Relaxed structures: Fe3Co2Ni

In Fe3Co2Ni, a fraction x of the Ni atoms was replaced by Pt. Every composition used one cell of 12 atoms with 2 of these sites, and the atoms and the lattice relaxed.

Fe3Co2Ni (P2/m), spin-polarized, relaxed in PBEsol (VASP):
{"group": "P2/m", "cell": {"a": 3.767, "b": 3.068, "c": 5.967, "beta": 108.25}, "sites": [["Co", "2n", 0.1642, 0.5, 0.3283], ["Fe", "1a", 0, 0, 0], ["Fe", "2m", 0.3324, 0, 0.665], ["Ni", "1e", 0.5, 0.5, 0]]}

Fe6Co4NiPt (C2/m), spin-polarized, unstable to distortion according to a learned potential, relaxed in PBEsol (VASP):
{"group": "C2/m", "cell": {"a": 7.498, "b": 6.525, "c": 5.877, "beta": 108.43}, "sites": [["Co", "4i", 0.1671, 0, 0.6672], ["Co", "4i", 0.1672, 0.5, 0.6718], ["Fe", "4e", 0.25, 0.25, 0], ["Fe", "8j", 0.0857, 0.2595, 0.3416], ["Ni", "2b", 0, 0.5, 0], ["Pt", "2a", 0, 0, 0]]}

Fe3Co2Pt (Cmmm), spin-polarized, relaxed in PBEsol (VASP):
{"group": "Cmmm", "cell": {"a": 3.631, "b": 10.825, "c": 3.566}, "sites": [["Co", "4j", 0, 0.1709, 0.5], ["Fe", "2a", 0, 0, 0], ["Fe", "4i", 0, 0.3281, 0], ["Pt", "2c", 0, 0.5, 0.5]]}
